Relaxed structures: TiSiO4

In TiSiO4, one Ti atom in 4 was replaced by V, Nb or Ta. All runs used one cell of 24 atoms, in which the atoms and the lattice relaxed.

V substituting for Ti in TiSiO4 (Cmmm), 1 in 4, spin-polarized, relaxed in PBE (VASP):
{"group": "Immm", "cell": {"a": 6.29, "b": 6.328, "c": 11.165}, "sites": [["O", "4g", 0, 0.1867, 0], ["O", "4h", 0, 0.1832, 0.5], ["O", "8l", 0, 0.1829, 0.2507], ["O", "8m", 0.2113, 0.5, 0.1232], ["O", "8m", 0.2114, 0.5, 0.375], ["Si", "4i", 0, 0, 0.1266], ["Si", "4i", 0, 0, 0.3764], ["Ti", "2b", 0, 0.5, 0.5], ["Ti", "4j", 0, 0.5, 0.2468], ["V", "2d", 0, 0.5, 0]]}

Nb substituting for Ti in TiSiO4 (Cmmm), 1 in 4, spin-polarized, relaxed in PBE (VASP):
{"group": "Immm", "cell": {"a": 6.361, "b": 6.39, "c": 11.237}, "sites": [["Nb", "2d", 0, 0.5, 0], ["O", "4g", 0, 0.1815, 0], ["O", "4h", 0, 0.1822, 0.5], ["O", "8l", 0, 0.1832, 0.2503], ["O", "8m", 0.2146, 0.5, 0.1258], ["O", "8m", 0.2155, 0.5, 0.3752], ["Si", "4i", 0, 0, 0.1275], ["Si", "4i", 0, 0, 0.3749], ["Ti", "2b", 0, 0.5, 0.5], ["Ti", "4j", 0, 0.5, 0.2564]]}

Ta substituting for Ti in TiSiO4 (Cmmm), 1 in 4, relaxed in PBE (VASP):
{"group": "Immm", "cell": {"a": 6.358, "b": 6.387, "c": 11.259}, "sites": [["O", "4g", 0, 0.1819, 0], ["O", "4h", 0, 0.1821, 0.5], ["O", "8l", 0, 0.1832, 0.2507], ["O", "8m", 0.2139, 0.5, 0.1261], ["O", "8m", 0.2163, 0.5, 0.3754], ["Si", "4i", 0, 0, 0.1278], ["Si", "4i", 0, 0, 0.3748], ["Ta", "2d", 0, 0.5, 0], ["Ti", "2b", 0, 0.5, 0.5], ["Ti", "4j", 0, 0.5, 0.2579]]}
